Orthorhombic CrPd6Ru2 from first principles

CrPd6Ru2 was built from CrNi8 (I4/mmm) by replacing Ni by Ru, then replacing 75% of the Ru by Pd in an ordered pattern.

How was it computed?
The geometry is from PBEsol (VASP, 500 eV cutoff) under symmetry constraints. Values from the machine-learned potential MACE-MPA-0 follow a separate relaxation.

Computing times, on virtual CPUs of a shared Intel Xeon server
Method | k-points | One run
PBEsol (VASP) | 9×9×9 | not given
r2SCAN (GPAW) | 9×9×9 | 53 min on 8 CPUs
MS-B86bl (VASP) | 9×9×9 | not given
MACE-MPA-0 | n/a | under 1 s on 1 CPU
One run is the wall time to compute the 9-atom cell from scratch, at fixed geometry with those k-points, plus any analysis of its bands, orbitals and charges, which differs between methods.

A machine-learned potential finds that this structure, once disturbed, distorts and gains at least 12 meV per atom. The spins were started parallel, and another order may lie lower.

What does the calculation predict?
Formation energy (eV/atom): MACE-MPA-0 gives 0.104
Volume per atom (Å³): MACE-MPA-0 gives 14.87
Bulk modulus (GPa): MACE-MPA-0 gives 164

What is known of its stability?
At 0 K, MACE-MPA-0 finds no imaginary vibration in a supercell of 72 atoms. In PBEsol it is unstable against its elements.

Where are the atoms?
The crystal is orthorhombic (Immm). Its primitive cell in POSCAR format:
CrPd6Ru2
1.0
-4.056 4.0513 1.9171
4.056 -4.0513 1.9171
4.056 4.0513 -1.9171
Cr Pd Ru
1 6 2
Direct
0 0 0
0.3367 0.3345 0.6712
0.6633 0.6655 0.3288
0.3367 0.6655 0.0022
0.6633 0.3345 0.9978
0.3341 0 0.3341
0.6659 0 0.6659
0 0.3357 0.3357
0 0.6643 0.6643